Relaxed structures: MnCu5P

In MnCu5P, every P atom was replaced by As or Sb. Each began in the structure of MnCu5P, and the atoms and the lattice relaxed within its symmetry.

MnCu5P (P4/mmm), spin-polarized, relaxed in LDA (GPAW):
{"group": "P4/mmm", "cell": {"a": 3.698, "c": 6.254}, "sites": [["Cu", "1c", 0.5, 0.5, 0], ["Cu", "4i", 0, 0.5, 0.2798], ["Mn", "1a", 0, 0, 0], ["P", "1d", 0.5, 0.5, 0.5]]}

MnCu5Sb (P4/mmm), spin-polarized, relaxed in LDA (GPAW):
{"group": "P4/mmm", "cell": {"a": 3.527, "c": 7.669}, "sites": [["Cu", "1c", 0.5, 0.5, 0], ["Cu", "4i", 0, 0.5, 0.2378], ["Mn", "1a", 0, 0, 0], ["Sb", "1d", 0.5, 0.5, 0.5]]}
